Relaxed structures from a DFT study of vanadium (V, which isn't a vacancy) on Zr's site in ZrO2 (P21/c)

They can include metastable forms and reference structures, such as a clean host or a free molecule. Learned potentials proposed many of the starting structures, and made any amorphous part.

A periodic cell (O48VZr23, charge +1), relaxed in r2SCAN:
72
Lattice="6.0144 -5.2253 -5.2696 6.0144 5.2253 -5.2696 3.4302 0 10.5104" pbc="T T T"
O 8.559 0.915 -7.106
Zr 10.269 -0.257 -6.805
Zr 7.371 2.389 -6.378
O 9.051 -1.75 -6.019
O 10.908 1.296 -5.427
O 6.253 -1.246 -5.164
O 11.397 -1.264 -5.129
O 6.299 4.166 -4.977
O 8.028 -3.637 -4.411
O 8.111 1.739 -4.446
Zr 9.836 2.811 -4.202
Zr 9.883 -2.377 -4.146
Zr 4.717 2.872 -4.115
Zr 12.094 0.223 -3.753
Zr 6.914 0.213 -3.746
O 8.625 -0.936 -3.44
O 5.468 -3.989 -2.863
O 5.351 1.301 -2.76
O 10.503 1.334 -2.785
O 5.807 -1.388 -2.537
O 10.994 -1.351 -2.525
O 5.775 3.816 -2.455
O 7.631 -4.405 -1.936
O 12.841 0.912 -1.858
O 2.525 0.899 -1.812
O 7.681 0.861 -1.833
Zr 4.246 -0.218 -1.544
Zr 9.407 -0.228 -1.543
Zr 14.571 -0.174 -1.517
Zr 6.481 -2.844 -1.154
Zr 6.496 2.373 -1.114
O 8.217 -1.765 -0.851
O 3.055 -1.718 -0.789
O 8.213 3.499 -0.829
O 4.897 1.273 -0.117
O 10.065 1.272 -0.142
O 5.4 -1.275 0.097
O 10.538 -1.268 0.096
O 7.269 -3.539 0.727
O 7.237 1.735 0.813
O 12.409 1.713 0.766
Zr 8.96 -2.392 1.071
Zr 8.963 2.841 1.107
Zr 6.048 0.221 1.507
Zr 11.204 0.228 1.501
V 1.052 0.284 1.526
O 7.756 -0.901 1.811
O 12.894 -0.911 1.842
O 2.456 -0.816 1.767
O 7.79 4.348 1.83
O 9.643 -3.872 2.469
O 4.451 1.335 2.501
O 9.636 1.344 2.49
O 4.853 -1.337 2.713
O 10.099 -1.334 2.723
O 10.11 3.891 2.788
O 6.8 0.885 3.423
Zr 8.53 -0.201 3.722
Zr 3.382 -0.206 3.755
Zr 5.614 -2.827 4.147
Zr 10.745 -2.811 4.084
Zr 5.662 2.405 4.17
O 7.329 -1.706 4.441
O 7.413 3.512 4.475
O 9.205 -3.87 5.077
O 4.066 1.267 5.119
O 9.221 1.32 5.125
O 4.525 -1.267 5.383
O 6.403 1.745 6.07
Zr 8.127 -2.421 6.326
Zr 5.219 0.224 6.779
O 6.912 -0.906 7.08

A periodic cell (O48VZr23, charge -1, atomic moments summing to 1.9 μB), relaxed in r2SCAN:
72
Lattice="6.0144 -5.2253 -5.2696 6.0144 5.2253 -5.2696 3.4302 0 10.5104" pbc="T T T"
O 8.525 0.873 -7.077
Zr 10.284 -0.214 -6.809
Zr 7.339 2.411 -6.366
Zr 7.356 -2.87 -6.337
O 9.075 -1.749 -6.084
O 10.925 1.27 -5.389
O 11.406 -1.27 -5.16
O 6.272 3.975 -5.155
O 6.254 -1.266 -5.146
O 8.094 1.742 -4.451
O 8.088 -3.512 -4.447
Zr 9.785 -2.418 -4.177
Zr 9.805 2.868 -4.167
Zr 6.913 0.223 -3.745
Zr 12.059 0.216 -3.747
O 8.645 -0.863 -3.455
O 5.347 1.351 -2.76
O 10.492 1.356 -2.76
O 5.331 -3.904 -2.744
O 5.832 -1.352 -2.523
O 10.97 -1.341 -2.52
O 5.832 3.885 -2.524
O 7.661 -4.338 -1.899
O 2.534 0.867 -1.834
O 7.669 0.88 -1.824
O 12.829 0.886 -1.837
Zr 4.256 -0.225 -1.539
Zr 9.398 -0.219 -1.538
Zr 14.581 -0.208 -1.528
Zr 6.481 -2.855 -1.134
Zr 6.476 2.407 -1.119
O 3.077 -1.751 -0.831
O 8.219 -1.742 -0.83
O 8.213 3.5 -0.828
O 4.917 1.268 -0.132
O 10.06 1.269 -0.13
O 5.396 -1.264 0.108
O 10.543 -1.268 0.108
O 7.258 -3.519 0.776
O 7.247 1.738 0.8
O 12.386 1.738 0.798
Zr 8.974 -2.399 1.09
Zr 8.971 2.848 1.089
Zr 6.057 0.226 1.507
Zr 11.204 0.221 1.524
V 0.908 0.229 1.586
O 2.594 -0.853 1.786
O 7.778 -0.888 1.803
O 12.923 -0.882 1.803
O 7.779 4.343 1.815
O 9.643 -3.891 2.497
O 4.492 1.346 2.501
O 9.625 1.35 2.5
O 10.106 -1.352 2.74
O 4.944 -1.335 2.735
O 10.121 3.884 2.723
O 6.818 0.879 3.428
Zr 3.36 -0.206 3.687
Zr 8.545 -0.23 3.726
Zr 5.636 2.395 4.149
Zr 5.621 -2.83 4.151
O 7.356 -1.742 4.431
O 7.358 3.506 4.439
O 9.19 -3.953 5.147
O 4.051 1.273 5.124
O 9.201 1.272 5.126
O 4.532 -1.265 5.364
O 6.394 1.744 6.054
Zr 8.142 -2.434 6.357
Zr 8.15 2.883 6.35
Zr 5.22 0.223 6.762
O 6.938 -0.885 7.054

A periodic cell (O48VZr23, charge -3), relaxed in r2SCAN:
72
Lattice="6.0144 -5.2253 -5.2696 6.0144 5.2253 -5.2696 3.4302 0 10.5104" pbc="T T T"
O 8.482 0.818 -7.042
Zr 10.308 -0.227 -6.825
Zr 7.319 2.406 -6.368
Zr 7.362 -2.905 -6.312
O 9.075 -1.771 -6.085
O 10.916 1.256 -5.347
O 6.264 -1.266 -5.151
O 11.421 -1.278 -5.155
O 6.349 3.938 -5.235
O 8.058 -3.479 -4.428
O 8.067 1.754 -4.438
Zr 9.747 -2.428 -4.191
Zr 9.786 2.879 -4.167
V 6.787 -4.998 -3.667
Zr 6.902 0.22 -3.747
Zr 12.042 0.214 -3.743
O 8.657 -0.832 -3.463
O 5.341 1.34 -2.759
O 5.173 -3.868 -2.666
O 10.477 1.359 -2.743
O 5.847 -1.343 -2.525
O 10.967 -1.335 -2.509
O 5.883 3.857 -2.547
O 7.587 -4.379 -1.868
O 2.533 0.837 -1.844
O 7.658 0.863 -1.811
O 12.824 0.886 -1.841
Zr 4.257 -0.24 -1.549
Zr 9.384 -0.221 -1.536
Zr 14.599 -0.209 -1.536
Zr 6.46 -2.874 -1.135
Zr 6.452 2.406 -1.131
O 3.1 -1.789 -0.863
O 8.22 -1.762 -0.838
O 8.198 3.492 -0.824
O 4.905 1.257 -0.134
O 10.045 1.269 -0.129
O 5.403 -1.266 0.102
O 10.536 -1.267 0.114
O 7.252 -3.518 0.794
O 7.24 1.727 0.799
O 12.363 1.74 0.803
Zr 8.971 -2.41 1.087
Zr 8.965 2.847 1.076
Zr 6.042 0.226 1.509
Zr 11.213 0.212 1.556
O 7.77 -0.895 1.796
O 12.902 -0.889 1.822
O 2.601 -0.848 1.765
O 7.77 4.338 1.813
O 9.651 -3.912 2.474
O 9.598 1.348 2.502
O 4.482 1.351 2.506
O 10.084 -1.377 2.743
O 4.953 -1.336 2.731
O 10.13 3.874 2.679
O 6.817 0.887 3.419
Zr 3.311 -0.206 3.645
Zr 8.544 -0.244 3.728
Zr 5.615 -2.832 4.156
Zr 5.634 2.398 4.159
O 7.331 -1.727 4.432
O 7.356 3.524 4.435
O 9.116 -3.907 5.09
O 9.178 1.248 5.13
O 4.041 1.273 5.112
O 4.519 -1.26 5.342
O 6.392 1.764 6.051
Zr 8.203 2.93 6.327
Zr 8.164 -2.463 6.356
Zr 5.238 0.222 6.738
O 6.958 -0.873 7.029

A periodic cell (O48VZr23, charge -3, atomic moments summing to 2 μB), relaxed in r2SCAN:
72
Lattice="6.0144 -5.2253 -5.2696 6.0144 5.2253 -5.2696 3.4302 0 10.5104" pbc="T T T"
O 8.498 0.847 -7.051
Zr 10.284 -0.21 -6.821
Zr 7.327 2.428 -6.359
Zr 7.339 -2.885 -6.337
O 9.082 -1.757 -6.104
O 10.919 1.252 -5.383
O 11.401 -1.274 -5.16
O 6.245 3.977 -5.2
O 6.262 -1.243 -5.149
O 8.051 -3.471 -4.436
O 8.08 1.77 -4.434
Zr 9.757 -2.427 -4.185
Zr 9.84 2.855 -4.164
Zr 12.057 0.213 -3.751
Zr 6.91 0.232 -3.747
O 8.657 -0.835 -3.473
O 5.336 1.345 -2.761
O 10.477 1.348 -2.757
O 5.28 -3.878 -2.723
O 5.852 -1.349 -2.535
O 10.969 -1.346 -2.531
O 5.822 3.846 -2.502
O 2.525 0.847 -1.828
O 12.786 0.84 -1.822
O 7.649 0.851 -1.803
O 7.688 -4.36 -1.725
Zr 4.256 -0.238 -1.551
Zr 9.405 -0.221 -1.535
Zr 14.578 -0.194 -1.541
Zr 6.487 -2.863 -1.135
Zr 6.474 2.395 -1.109
O 3.091 -1.771 -0.852
O 8.236 -1.756 -0.845
O 8.228 3.45 -0.843
O 4.902 1.255 -0.135
O 10.04 1.266 -0.119
O 5.416 -1.268 0.084
O 10.554 -1.259 0.104
O 7.211 -3.45 0.842
O 7.224 1.761 0.826
O 12.364 1.764 0.82
Zr 8.978 -2.4 1.087
Zr 8.971 2.844 1.088
Zr 6.051 0.217 1.514
Zr 11.192 0.228 1.53
V 0.979 0.15 1.742
O 2.716 -0.874 1.799
O 12.933 -0.86 1.784
O 7.818 -0.841 1.778
O 7.797 4.378 1.779
O 9.66 -3.906 2.454
O 4.484 1.349 2.496
O 9.609 1.358 2.515
O 5.043 -1.351 2.723
O 10.119 -1.367 2.736
O 10.136 3.884 2.704
O 6.804 0.868 3.442
Zr 3.388 -0.234 3.698
Zr 8.542 -0.232 3.72
Zr 5.629 2.396 4.14
Zr 5.625 -2.838 4.153
O 7.332 -1.716 4.425
O 7.356 3.494 4.41
O 9.063 -3.833 4.98
O 4.063 1.273 5.126
O 9.191 1.275 5.133
O 4.532 -1.262 5.354
O 6.397 1.766 6.064
Zr 8.156 -2.452 6.34
Zr 8.157 2.897 6.329
Zr 5.227 0.224 6.742
O 6.96 -0.871 7.034

A periodic cell (O48VZr23, charge -2, atomic moments summing to 2.7 μB), relaxed in r2SCAN:
72
Lattice="6.0144 -5.2253 -5.2696 6.0144 5.2253 -5.2696 3.4302 0 10.5104" pbc="T T T"
O 8.503 0.852 -7.057
Zr 10.287 -0.21 -6.815
Zr 7.333 2.431 -6.361
Zr 7.344 -2.884 -6.336
O 9.077 -1.751 -6.093
O 10.927 1.253 -5.375
O 11.402 -1.277 -5.155
O 6.26 -1.243 -5.152
O 6.244 3.973 -5.207
O 8.053 -3.479 -4.445
O 8.083 1.763 -4.442
Zr 9.75 -2.43 -4.186
Zr 9.833 2.852 -4.165
Zr 6.911 0.233 -3.75
Zr 12.053 0.21 -3.749
O 8.65 -0.845 -3.463
O 5.34 1.344 -2.764
O 10.479 1.348 -2.751
O 5.277 -3.878 -2.718
O 5.85 -1.347 -2.532
O 10.962 -1.344 -2.522
O 5.822 3.851 -2.504
O 2.532 0.855 -1.837
O 7.659 0.867 -1.814
O 12.802 0.867 -1.838
O 7.695 -4.339 -1.748
Zr 4.255 -0.238 -1.549
Zr 9.396 -0.22 -1.537
Zr 14.583 -0.192 -1.541
Zr 6.481 -2.861 -1.135
Zr 6.466 2.398 -1.116
O 3.09 -1.767 -0.846
O 8.224 -1.741 -0.83
O 8.217 3.471 -0.832
O 4.908 1.256 -0.133
O 10.053 1.268 -0.125
O 5.415 -1.269 0.093
O 10.547 -1.261 0.111
O 7.226 -3.474 0.829
O 7.237 1.74 0.808
O 12.376 1.745 0.81
Zr 8.972 -2.403 1.085
Zr 8.968 2.843 1.085
Zr 6.052 0.217 1.511
Zr 11.205 0.224 1.532
V 0.976 0.147 1.731
O 2.706 -0.883 1.805
O 7.797 -0.867 1.795
O 12.923 -0.877 1.801
O 7.78 4.351 1.797
O 9.664 -3.906 2.447
O 4.491 1.34 2.497
O 9.622 1.355 2.501
O 10.1 -1.361 2.738
O 5.022 -1.35 2.737
O 10.131 3.882 2.698
O 6.822 0.894 3.422
Zr 3.373 -0.225 3.694
Zr 8.542 -0.228 3.726
Zr 5.636 2.402 4.144
Zr 5.633 -2.835 4.155
O 7.324 -1.699 4.439
O 7.337 3.524 4.432
O 9.065 -3.829 4.976
O 4.075 1.276 5.119
O 9.195 1.277 5.122
O 4.524 -1.264 5.352
O 6.411 1.747 6.048
Zr 8.164 -2.456 6.346
Zr 8.161 2.898 6.331
Zr 5.236 0.221 6.747
O 6.952 -0.888 7.046

A periodic cell (O48VZr23, atomic moments summing to 0.9 μB), relaxed in r2SCAN:
72
Lattice="6.0144 -5.2253 -5.2696 6.0144 5.2253 -5.2696 3.4302 0 10.5104" pbc="T T T"
O 8.547 0.899 -7.096
Zr 10.275 -0.231 -6.811
Zr 7.331 -2.842 -6.382
Zr 7.343 2.409 -6.365
O 9.063 -1.754 -6.049
O 10.919 1.281 -5.411
O 6.252 -1.267 -5.152
O 11.397 -1.271 -5.145
O 6.303 4.021 -5.1
O 8.109 1.717 -4.46
O 8.032 -3.563 -4.413
Zr 9.838 -2.392 -4.154
Zr 9.8 2.848 -4.181
Zr 4.731 2.887 -4.144
Zr 6.909 0.217 -3.744
Zr 12.078 0.223 -3.748
O 8.626 -0.91 -3.444
O 5.417 -3.941 -2.803
O 5.349 1.343 -2.755
O 10.496 1.346 -2.774
O 5.815 -1.363 -2.524
O 10.975 -1.347 -2.528
O 5.823 3.878 -2.499
O 7.659 -4.353 -1.924
O 2.526 0.882 -1.817
O 7.675 0.876 -1.832
O 12.836 0.893 -1.845
Zr 4.248 -0.218 -1.538
Zr 9.401 -0.221 -1.538
Zr 14.584 -0.204 -1.522
Zr 6.478 -2.843 -1.137
Zr 6.483 2.399 -1.121
O 3.067 -1.735 -0.813
O 8.214 -1.746 -0.834
O 8.212 3.502 -0.827
O 4.899 1.272 -0.122
O 10.063 1.272 -0.135
O 5.392 -1.269 0.107
O 10.542 -1.267 0.103
O 7.266 -3.528 0.753
O 7.241 1.736 0.799
O 12.398 1.727 0.782
Zr 8.97 -2.394 1.081
Zr 8.97 2.846 1.095
Zr 6.055 0.225 1.505
Zr 11.206 0.226 1.517
V 1 0.295 1.563
O 2.504 -0.854 1.783
O 7.768 -0.895 1.807
O 12.913 -0.897 1.822
O 7.781 4.341 1.821
O 9.641 -3.879 2.489
O 4.475 1.342 2.501
O 9.63 1.347 2.499
O 4.893 -1.337 2.722
O 10.105 -1.343 2.735
O 10.117 3.887 2.74
O 6.809 0.877 3.425
Zr 3.37 -0.208 3.715
Zr 8.537 -0.218 3.724
Zr 5.617 -2.832 4.146
Zr 5.647 2.396 4.163
O 7.35 -1.737 4.433
O 7.381 3.506 4.452
O 9.215 -3.943 5.132
O 4.054 1.269 5.122
O 9.207 1.284 5.129
O 4.532 -1.266 5.369
O 6.398 1.744 6.061
Zr 8.13 -2.427 6.344
Zr 5.22 0.226 6.768
O 6.929 -0.89 7.063

A periodic cell (O96VZr47, charge +1), relaxed in r2SCAN:
144
Lattice="-4.2916 10.4506 -5.2504 -4.2916 -10.4506 -5.2504 -6.8758 0 10.5295" pbc="T T T"
V -7.537 0.279 -8.962
O -9.114 1.247 -8.097
O -8.79 -1.386 -7.704
O -6.969 0.813 -7.152
O -6.927 -4.354 -7.049
Zr -10.327 -0.242 -6.775
Zr -8.11 2.388 -6.37
Zr -8.115 -2.837 -6.329
O -6.375 -1.738 -6.063
O -6.37 3.456 -6.079
O -4.534 -9.106 -5.408
O -4.535 -3.956 -5.357
O -9.676 1.277 -5.399
O -4.544 1.26 -5.365
O -4.515 6.538 -5.348
O -9.203 -1.268 -5.102
O -7.331 1.699 -4.475
O -7.352 -3.482 -4.405
O -7.333 6.98 -4.403
Zr -5.609 -7.647 -4.16
Zr -10.776 -2.391 -4.124
Zr -5.621 -2.402 -4.125
Zr -5.63 2.829 -4.138
Zr -5.586 8.1 -4.092
Zr -8.532 -5.013 -3.705
Zr -3.393 -5.012 -3.719
Zr -8.533 0.214 -3.718
Zr -3.381 0.214 -3.709
Zr -3.397 5.445 -3.711
Zr -8.535 5.456 -3.709
O -6.801 -6.103 -3.43
O -11.972 -0.877 -3.404
O -6.8 -0.875 -3.422
O -6.818 4.338 -3.43
O -10.115 -3.88 -2.71
O -4.947 -3.889 -2.721
O -10.109 1.341 -2.738
O -4.961 1.343 -2.73
O -4.966 6.553 -2.721
O -4.498 -6.608 -2.506
O -9.634 -1.342 -2.485
O -4.465 -1.349 -2.486
O -9.644 3.881 -2.485
O -4.48 3.881 -2.5
O -7.787 -4.354 -1.782
O -2.628 -4.36 -1.791
O -12.944 0.892 -1.779
O -7.78 0.879 -1.801
O -2.634 0.875 -1.797
O -7.791 6.097 -1.786
Zr -6.055 -5.444 -1.511
Zr -11.21 -0.208 -1.508
Zr -6.047 -0.22 -1.504
Zr -6.057 5.009 -1.506
Zr -8.966 -2.826 -1.081
Zr -3.787 -2.823 -1.064
Zr -8.966 2.391 -1.092
Zr -3.822 2.399 -1.088
Zr -8.974 7.619 -1.078
O -7.247 -6.952 -0.788
O -12.394 -1.724 -0.768
O -7.24 -1.735 -0.792
O -2.011 -1.741 -0.781
O -7.246 3.486 -0.794
O -2.084 3.488 -0.81
O -7.245 8.721 -0.788
O -5.374 -3.951 -0.096
O -10.57 -3.932 -0.077
O -10.562 1.278 -0.091
O -5.395 1.273 -0.096
O -10.552 6.488 -0.088
O -5.396 6.491 -0.089
O -10.073 -6.478 0.13
O -4.9 -6.496 0.124
O -10.071 -1.26 0.144
O -4.904 -1.267 0.137
O -4.914 3.955 0.13
O -10.075 3.956 0.152
O -8.215 -8.718 0.831
O -8.218 -3.488 0.841
O -8.231 1.743 0.84
O -3.056 1.732 0.822
O -8.222 6.974 0.843
O -13.379 -3.455 0.873
O -13.452 1.58 0.902
Zr -6.483 -7.617 1.111
Zr -11.641 -2.414 1.109
Zr -6.482 -2.394 1.125
Zr -6.49 2.834 1.123
Zr -11.598 2.852 1.146
Zr -9.4 -5.003 1.549
Zr -9.406 0.221 1.544
Zr -4.253 0.225 1.546
Zr -9.4 5.464 1.551
O -7.691 -0.882 1.839
O -2.537 -0.882 1.837
O -13 -0.811 1.806
O -7.675 4.363 1.835
O -7.687 -6.118 1.855
O -12.847 4.301 1.863
O -10.974 -3.879 2.539
O -5.835 -3.885 2.536
O -11.016 1.34 2.532
O -5.833 1.342 2.532
O -10.984 6.568 2.546
O -10.601 -1.337 2.747
O -10.505 -6.571 2.755
O -5.356 -1.342 2.771
O -10.495 3.881 2.764
O -5.347 3.88 2.759
O -10.504 9.117 2.821
O -3.465 0.903 3.436
O -8.664 -4.365 3.482
O -8.68 0.86 3.469
O -8.655 6.122 3.479
Zr -6.915 5.014 3.745
Zr -6.933 -5.455 3.759
Zr -12.08 -5.439 3.761
Zr -12.08 -0.216 3.789
Zr -6.929 -0.22 3.756
Zr -12.068 5.016 3.771
Zr -9.874 -8.042 4.129
Zr -9.845 -2.833 4.184
Zr -9.838 2.394 4.181
Zr -4.675 2.39 4.163
Zr -9.824 7.633 4.192
O -8.111 3.489 4.449
O -8.129 -6.993 4.523
O -8.123 -1.74 4.467
O -6.258 1.272 5.151
O -10.913 -6.488 5.397
O -10.923 -1.27 5.405
O -5.792 -1.271 5.407
O -10.941 3.969 5.396
O -10.864 9.385 5.561
O -9.084 -3.498 6.101
O -9.095 1.749 6.094
Zr -7.359 -2.391 6.397
Zr -7.359 2.839 6.361
Zr -5.11 0.22 6.797
O -8.525 -0.866 7.105
O -8.533 4.365 7.082
O -6.687 1.351 7.766
Zr -7.769 -0.178 9.044

A periodic cell (O96VZr47, charge -1, atomic moments summing to 1.9 μB), relaxed in r2SCAN:
144
Lattice="-4.2916 10.4506 -5.2504 -4.2916 -10.4506 -5.2504 -6.8758 0 10.5295" pbc="T T T"
V -7.677 0.219 -8.918
O -8.761 -1.347 -7.764
O -6.923 -4.357 -7.058
O -6.93 0.884 -7.12
Zr -10.317 -0.216 -6.79
Zr -8.107 -2.827 -6.36
Zr -8.105 2.373 -6.379
O -6.379 -1.739 -6.064
O -6.369 3.48 -6.073
O -4.533 -3.958 -5.368
O -9.68 1.268 -5.357
O -4.531 1.267 -5.376
O -4.528 6.491 -5.367
O -4.545 -9.181 -5.346
O -9.195 -1.27 -5.129
O -7.344 1.72 -4.451
O -7.352 -3.483 -4.428
O -7.343 6.966 -4.428
Zr -5.62 2.823 -4.154
Zr -5.593 -7.659 -4.14
Zr -10.773 -2.397 -4.144
Zr -5.62 -2.393 -4.147
Zr -5.581 8.094 -4.146
Zr -8.525 -5.01 -3.718
Zr -3.387 -5.006 -3.73
Zr -8.541 0.219 -3.72
Zr -3.379 0.211 -3.727
Zr -3.385 5.441 -3.729
Zr -8.528 5.451 -3.726
O -6.799 -6.105 -3.437
O -11.953 -0.874 -3.435
O -6.807 -0.874 -3.434
O -6.804 4.345 -3.44
O -4.968 -9.125 -2.73
O -10.111 -3.885 -2.729
O -4.958 -3.883 -2.736
O -10.111 1.347 -2.729
O -4.958 1.337 -2.741
O -4.954 6.566 -2.739
O -4.471 -6.573 -2.51
O -9.629 -1.348 -2.499
O -4.477 -1.347 -2.505
O -9.63 3.881 -2.498
O -4.476 3.876 -2.508
O -7.784 -4.357 -1.795
O -2.631 -4.355 -1.807
O -12.926 0.865 -1.804
O -7.784 0.875 -1.801
O -2.633 0.865 -1.801
O -7.783 6.089 -1.799
Zr -6.048 -5.449 -1.522
Zr -11.205 -0.224 -1.507
Zr -6.054 -0.222 -1.517
Zr -6.046 5.004 -1.52
Zr -8.976 -2.837 -1.084
Zr -3.804 -2.832 -1.088
Zr -8.973 2.397 -1.085
Zr -3.808 2.388 -1.097
Zr -8.963 7.615 -1.088
O -7.236 -6.966 -0.808
O -12.377 -1.757 -0.809
O -7.24 -1.743 -0.806
O -2.08 -1.734 -0.813
O -7.236 3.485 -0.806
O -2.079 3.475 -0.818
O -7.231 8.703 -0.811
O -10.545 -3.963 -0.098
O -5.387 -3.957 -0.108
O -10.536 1.262 -0.102
O -5.393 1.267 -0.11
O -10.546 6.49 -0.099
O -5.387 6.49 -0.112
O -10.063 -6.496 0.136
O -4.906 -6.492 0.118
O -10.061 -1.269 0.134
O -4.912 -1.269 0.123
O -10.068 3.952 0.132
O -4.907 3.956 0.124
O -8.212 -8.707 0.829
O -13.373 -3.495 0.839
O -8.217 -3.489 0.834
O -13.379 1.713 0.844
O -8.211 1.738 0.831
O -3.071 1.742 0.827
O -8.216 6.959 0.831
Zr -6.478 -7.614 1.11
Zr -11.669 -2.367 1.13
Zr -6.484 -2.398 1.113
Zr -11.685 2.8 1.122
Zr -6.481 2.833 1.112
Zr -9.411 -5.007 1.549
Zr -9.4 0.218 1.539
Zr -4.245 0.219 1.535
Zr -9.412 5.437 1.544
O -7.668 -6.096 1.824
O -12.855 -0.862 1.815
O -7.667 -0.875 1.823
O -2.527 -0.88 1.815
O -12.821 4.365 1.832
O -7.671 4.351 1.823
O -10.98 -3.876 2.537
O -5.819 -3.883 2.521
O -10.962 1.34 2.531
O -5.825 1.344 2.524
O -10.98 6.574 2.532
O -10.496 -6.576 2.769
O -10.505 -1.339 2.758
O -5.342 -1.349 2.753
O -10.499 3.877 2.768
O -5.34 3.88 2.753
O -10.486 9.107 2.755
O -8.651 -4.354 3.467
O -8.642 0.87 3.462
O -3.495 0.869 3.453
O -8.655 6.092 3.465
Zr -6.918 -5.452 3.747
Zr -12.101 -0.213 3.715
Zr -6.913 -0.222 3.743
Zr -6.92 5.008 3.745
Zr -12.065 -5.456 3.757
Zr -12.065 5.005 3.755
Zr -9.832 -8.096 4.214
Zr -9.841 -2.827 4.171
Zr -9.832 2.39 4.171
Zr -4.675 2.39 4.161
Zr -9.84 7.636 4.181
O -8.101 -1.741 4.45
O -8.105 -6.973 4.455
O -8.096 3.479 4.455
O -6.252 1.265 5.155
O -10.922 -6.491 5.398
O -10.926 -1.272 5.392
O -5.769 -1.271 5.38
O -10.922 3.953 5.394
O -10.91 9.197 5.391
O -9.083 -3.479 6.092
O -9.078 1.738 6.095
Zr -7.348 -2.39 6.374
Zr -7.341 2.827 6.381
Zr -5.103 0.219 6.792
O -8.524 -0.874 7.086
O -8.527 4.347 7.084
O -6.681 1.335 7.791
Zr -7.751 -0.214 9.034

A periodic cell (O96VZr47, charge -2, atomic moments summing to 2.7 μB), relaxed in r2SCAN:
144
Lattice="-4.2916 10.4506 -5.2504 -4.2916 -10.4506 -5.2504 -6.8758 0 10.5295" pbc="T T T"
V -7.609 0.143 -8.78
O -8.78 -1.385 -7.741
O -6.92 -4.353 -7.064
O -6.903 0.884 -6.972
Zr -10.31 -0.206 -6.794
Zr -8.112 -2.836 -6.361
Zr -8.109 2.371 -6.375
O -6.375 -1.759 -6.064
O -6.375 3.493 -6.068
O -4.666 -9.064 -5.501
O -4.533 -3.953 -5.366
O -4.521 1.271 -5.366
O -4.532 6.494 -5.371
O -9.686 1.266 -5.342
O -9.195 -1.268 -5.126
O -7.357 -3.486 -4.418
O -7.371 1.762 -4.406
O -7.343 6.977 -4.43
Zr -5.623 -2.393 -4.152
Zr -5.625 2.829 -4.156
Zr -5.576 8.11 -4.162
Zr -5.576 -7.677 -4.149
Zr -10.771 -2.397 -4.148
Zr -8.519 -5.023 -3.72
Zr -3.389 -5.005 -3.73
Zr -8.541 0.224 -3.72
Zr -3.387 0.22 -3.73
Zr -8.525 5.458 -3.73
Zr -3.385 5.451 -3.732
O -6.797 -6.112 -3.435
O -11.945 -0.873 -3.437
O -6.807 -0.866 -3.443
O -6.803 4.358 -3.441
O -5.026 -9.098 -2.702
O -10.107 -3.887 -2.734
O -4.963 -3.88 -2.738
O -10.115 1.347 -2.722
O -4.977 1.343 -2.744
O -4.963 6.561 -2.748
O -4.458 -6.566 -2.514
O -9.627 -1.351 -2.501
O -4.485 -1.345 -2.511
O -9.628 3.88 -2.501
O -4.482 3.875 -2.512
O -7.783 -4.364 -1.795
O -2.632 -4.346 -1.807
O -12.927 0.855 -1.804
O -7.796 0.863 -1.788
O -2.658 0.865 -1.815
O -7.785 6.092 -1.798
Zr -6.043 -5.455 -1.531
Zr -11.207 -0.229 -1.504
Zr -6.054 -0.218 -1.52
Zr -6.047 5.008 -1.526
Zr -8.972 -2.842 -1.09
Zr -3.805 -2.826 -1.091
Zr -8.98 2.397 -1.081
Zr -3.81 2.393 -1.098
Zr -8.959 7.62 -1.088
O -7.233 -6.968 -0.809
O -12.366 -1.766 -0.817
O -7.234 -1.752 -0.815
O -2.107 -1.712 -0.817
O -7.239 3.482 -0.813
O -2.12 3.519 -0.812
O -7.231 8.705 -0.811
O -10.53 -3.976 -0.102
O -5.391 -3.955 -0.111
O -10.544 1.258 -0.097
O -5.402 1.268 -0.113
O -10.543 6.492 -0.096
O -5.387 6.49 -0.112
O -10.059 -6.502 0.134
O -4.911 -6.486 0.119
O -10.041 -1.274 0.126
O -4.917 -1.265 0.121
O -10.066 3.95 0.132
O -4.92 3.957 0.12
O -8.21 -8.705 0.827
O -13.374 -3.481 0.843
O -8.216 -3.489 0.836
O -13.407 1.749 0.846
O -8.217 1.74 0.833
O -3.082 1.749 0.827
O -8.216 6.959 0.833
Zr -6.475 -7.617 1.11
Zr -11.637 -2.379 1.135
Zr -6.483 -2.399 1.112
Zr -11.713 2.791 1.115
Zr -6.486 2.832 1.109
Zr -9.408 0.214 1.543
Zr -4.243 0.22 1.53
Zr -9.415 5.434 1.547
Zr -9.405 -5.018 1.55
O -7.662 -6.098 1.823
O -12.743 -0.891 1.836
O -7.657 -0.866 1.812
O -2.524 -0.872 1.814
O -12.816 4.378 1.828
O -7.672 4.352 1.818
O -10.969 -3.887 2.538
O -5.816 -3.883 2.521
O -10.966 1.34 2.535
O -5.824 1.344 2.515
O -10.978 6.58 2.533
O -5.341 -1.349 2.749
O -10.479 9.11 2.74
O -10.496 -6.584 2.768
O -10.431 -1.353 2.769
O -10.5 3.88 2.77
O -5.344 3.877 2.751
O -8.642 -4.359 3.467
O -8.637 0.874 3.461
O -3.509 0.856 3.459
O -8.657 6.088 3.466
Zr -12.086 -0.229 3.725
Zr -6.911 -0.221 3.737
Zr -6.924 5.009 3.741
Zr -12.066 -5.458 3.759
Zr -6.913 -5.458 3.754
Zr -12.067 5.007 3.753
Zr -9.843 -8.112 4.216
Zr -9.831 -2.833 4.172
Zr -9.837 2.391 4.168
Zr -4.67 2.389 4.155
Zr -9.844 7.651 4.184
O -8.102 -6.972 4.448
O -8.088 -1.745 4.448
O -8.093 3.477 4.451
O -6.244 1.267 5.138
O -10.939 9.193 5.343
O -10.923 -6.476 5.391
O -10.925 -1.269 5.388
O -5.764 -1.27 5.374
O -10.917 3.959 5.393
O -9.079 -3.475 6.095
O -9.071 1.742 6.092
Zr -7.345 -2.383 6.376
Zr -7.337 2.828 6.38
Zr -5.098 0.217 6.78
O -8.529 -0.868 7.078
O -8.527 4.351 7.079
O -6.663 1.324 7.746
Zr -7.755 -0.195 9.023
